Relaxed structures: InAlO3

In InAlO3, every O atom was replaced by S or Se. Each began in the structure of InAlO3, and the atoms and the lattice relaxed within its symmetry.

InAlS3 (R32), relaxed in PBE (VASP):
{"group": "R32", "cell": {"a": 6.386, "c": 17.093}, "sites": [["Al", "6c", 0, 0, 0.1015], ["In", "6c", 0, 0, 0.397], ["S", "9d", 0, 0.2798, 0], ["S", "9e", 0, 0.675, 0.5]]}
